Relaxed structures: Pd2In3

The amount of Pb in Pd2In3 was varied, by putting it in place of one In atom (6-fold site) in cells of 45, 30 and 15 atoms. In each cell the atoms and the lattice relaxed.

Pd2In3 (P-3m1), relaxed in WC (GPAW) (doubtful: the k-mesh, or the interpolation on it, may be too coarse):
{"group": "P-3m1", "cell": {"a": 4.53, "c": 5.535}, "sites": [["In", "1a", 0, 0, 0], ["In", "2d", "1/3", "2/3", 0.6437], ["Pd", "2d", "1/3", "2/3", 0.1488]]}

Pb substituting for In (6-fold site) in Pd2In3 (P-3m1), 3.7% Pb, relaxed in r2SCAN (our DFT code) (doubtful: the k-mesh, or the interpolation on it, may be too coarse):
{"group": "R-3m", "cell": {"a": 13.746, "c": 16.591}, "sites": [["In", "6c", 0, 0, 0.3328], ["In", "18f", 0, 0.334, 0], ["In", "18h", 0.1071, 0.5536, 0.7854], ["In", "18h", 0.1102, 0.2205, 0.7852], ["In", "18h", 0.1103, 0.2206, 0.4512], ["Pb", "3a", 0, 0, 0], ["Pd", "18h", 0.1062, 0.5531, 0.616], ["Pd", "18h", 0.1106, 0.5553, 0.9502], ["Pd", "18h", 0.1107, 0.2214, 0.6168]]}

Pb substituting for In (6-fold site) in Pd2In3 (P-3m1), 3.7% Pb, relaxed in PBEsol (our DFT code) (doubtful: the k-mesh, or the interpolation on it, may be too coarse):
{"group": "R-3m", "cell": {"a": 13.661, "c": 16.486}, "sites": [["In", "6c", 0, 0, 0.3328], ["In", "18f", 0, 0.334, 0], ["In", "18h", 0.1074, 0.5537, 0.7855], ["In", "18h", 0.1102, 0.2205, 0.7855], ["In", "18h", 0.1103, 0.2207, 0.4515], ["Pb", "3a", 0, 0, 0], ["Pd", "18h", 0.1063, 0.5532, 0.6166], ["Pd", "18h", 0.1107, 0.5553, 0.9508], ["Pd", "18h", 0.1107, 0.2214, 0.6173]]}

Pb substituting for In (6-fold site) in Pd2In3 (P-3m1), 3.7% Pb, relaxed in r2SCAN+SOC (our DFT code) (doubtful: the k-mesh, or the interpolation on it, may be too coarse):
{"group": "R-3m", "cell": {"a": 13.739, "c": 16.584}, "sites": [["In", "6c", 0, 0, 0.3328], ["In", "18f", 0, 0.334, 0], ["In", "18h", 0.1072, 0.5536, 0.7854], ["In", "18h", 0.1103, 0.2206, 0.4512], ["In", "18h", 0.1103, 0.2207, 0.7851], ["Pb", "3a", 0, 0, 0], ["Pd", "18h", 0.1065, 0.5532, 0.616], ["Pd", "18h", 0.1107, 0.5553, 0.9503], ["Pd", "18h", 0.1107, 0.2214, 0.6168]]}

Pb substituting for In (6-fold site) in Pd2In3 (P-3m1), 3.7% Pb, relaxed in HSE06 (our DFT code) (doubtful: the k-mesh, or the interpolation on it, may be too coarse):
{"group": "R-3m", "cell": {"a": 13.762, "c": 16.574}, "sites": [["In", "6c", 0, 0, 0.3329], ["In", "18f", 0, 0.3339, 0], ["In", "18h", 0.1071, 0.5536, 0.7855], ["In", "18h", 0.1103, 0.2206, 0.4513], ["In", "18h", 0.1104, 0.2208, 0.7852], ["Pb", "3a", 0, 0, 0], ["Pd", "18h", 0.1071, 0.5536, 0.6166], ["Pd", "18h", 0.1106, 0.5553, 0.9507], ["Pd", "18h", 0.1108, 0.2216, 0.6172]]}

Pb substituting for In (6-fold site) in Pd2In3 (P-3m1), 5.56% Pb, relaxed in r2SCAN (our DFT code) (doubtful: the k-mesh, or the interpolation on it, may be too coarse):
{"group": "P-31m", "cell": {"a": 7.914, "c": 11.146}, "sites": [["In", "1b", 0, 0, 0.5], ["In", "2c", "1/3", "2/3", 0], ["In", "2d", "1/3", "2/3", 0.5], ["In", "6k", 0, 0.3305, 0.3233], ["In", "6k", 0, 0.336, 0.8204], ["Pb", "1a", 0, 0, 0], ["Pd", "6k", 0, 0.3343, 0.5739], ["Pd", "6k", 0, 0.3388, 0.0773]]}

Pb substituting for In (6-fold site) in Pd2In3 (P-3m1), 5.56% Pb, relaxed in PBEsol (our DFT code) (doubtful: the k-mesh, or the interpolation on it, may be too coarse):
{"group": "P-31m", "cell": {"a": 7.87, "c": 11.071}, "sites": [["In", "1b", 0, 0, 0.5], ["In", "2c", "1/3", "2/3", 0], ["In", "2d", "1/3", "2/3", 0.5], ["In", "6k", 0, 0.3302, 0.3229], ["In", "6k", 0, 0.3362, 0.8202], ["Pb", "1a", 0, 0, 0], ["Pd", "6k", 0, 0.3344, 0.5731], ["Pd", "6k", 0, 0.3383, 0.0763]]}

Pb substituting for In (6-fold site) in Pd2In3 (P-3m1), 5.56% Pb, relaxed in r2SCAN+SOC (our DFT code) (doubtful: the k-mesh, or the interpolation on it, may be too coarse):
{"group": "P-31m", "cell": {"a": 7.911, "c": 11.14}, "sites": [["In", "1b", 0, 0, 0.5], ["In", "2c", "1/3", "2/3", 0], ["In", "2d", "1/3", "2/3", 0.5], ["In", "6k", 0, 0.33, 0.3233], ["In", "6k", 0, 0.3367, 0.8204], ["Pb", "1a", 0, 0, 0], ["Pd", "6k", 0, 0.3344, 0.5739], ["Pd", "6k", 0, 0.3383, 0.0772]]}

Pb substituting for In (6-fold site) in Pd2In3 (P-3m1), 5.56% Pb, relaxed in HSE06 (our DFT code) (doubtful: the k-mesh, or the interpolation on it, may be too coarse):
{"group": "P-31m", "cell": {"a": 7.918, "c": 11.151}, "sites": [["In", "1b", 0, 0, 0.5], ["In", "2c", "1/3", "2/3", 0], ["In", "2d", "1/3", "2/3", 0.5], ["In", "6k", 0, 0.3299, 0.323], ["In", "6k", 0, 0.3367, 0.8202], ["Pb", "1a", 0, 0, 0], ["Pd", "6k", 0, 0.3343, 0.5733], ["Pd", "6k", 0, 0.3378, 0.0762]]}

Pb substituting for In (6-fold site) in Pd2In3 (P-3m1), 11.1% Pb, relaxed in r2SCAN (our DFT code) (doubtful: the k-mesh, or the interpolation on it, may be too coarse):
{"group": "R-3", "cell": {"a": 7.968, "c": 16.69}, "sites": [["In", "6c", 0, 0, 0.3344], ["In", "18f", 0.0026, 0.6724, 0.2146], ["Pb", "3a", 0, 0, 0], ["Pd", "18f", 0.0007, 0.3396, 0.9494]]}

Pb substituting for In (6-fold site) in Pd2In3 (P-3m1), 11.1% Pb, relaxed in PBEsol (our DFT code) (doubtful: the k-mesh, or the interpolation on it, may be too coarse):
{"group": "R-3", "cell": {"a": 7.925, "c": 16.576}, "sites": [["In", "6c", 0, 0, 0.3344], ["In", "18f", 0.0022, 0.6718, 0.2144], ["Pb", "3a", 0, 0, 0], ["Pd", "18f", 0.0008, 0.3395, 0.95]]}

Pb substituting for In (6-fold site) in Pd2In3 (P-3m1), 11.1% Pb, relaxed in WC (GPAW) (doubtful: the k-mesh, or the interpolation on it, may be too coarse):
{"group": "R-3", "cell": {"a": 7.936, "c": 16.601}, "sites": [["In", "6c", 0, 0, 0.3345], ["In", "18f", 0.0022, 0.6717, 0.2144], ["Pb", "3a", 0, 0, 0], ["Pd", "18f", 0.0008, 0.3396, 0.9497]]}

Pb substituting for In (6-fold site) in Pd2In3 (P-3m1), 11.1% Pb, relaxed in r2SCAN+SOC (our DFT code) (doubtful: the k-mesh, or the interpolation on it, may be too coarse):
{"group": "R-3", "cell": {"a": 7.963, "c": 16.682}, "sites": [["In", "6c", 0, 0, 0.3345], ["In", "18f", 0.003, 0.673, 0.2145], ["Pb", "3a", 0, 0, 0], ["Pd", "18f", 0.0006, 0.339, 0.9494]]}

Pb substituting for In (6-fold site) in Pd2In3 (P-3m1), 11.1% Pb, relaxed in HSE06 (our DFT code) (doubtful: the k-mesh, or the interpolation on it, may be too coarse):
{"group": "R-3", "cell": {"a": 7.965, "c": 16.688}, "sites": [["In", "6c", 0, 0, 0.3346], ["In", "18f", 0.0033, 0.6736, 0.2144], ["Pb", "3a", 0, 0, 0], ["Pd", "18f", 0.0004, 0.338, 0.9499]]}

Pb substituting for In (6-fold site) in Pd2In3 (P-3m1), 11.1% Pb, relaxed in optB88-vdW (CP2K) (doubtful: the k-mesh, or the interpolation on it, may be too coarse):
{"group": "R-3", "cell": {"a": 8.143, "c": 16.986}, "sites": [["In", "6c", 0, 0, 0.3343], ["In", "18f", 0.0004, 0.6692, 0.215], ["Pb", "3a", 0, 0, 0], ["Pd", "18f", 0.0011, 0.3438, 0.9485]]}
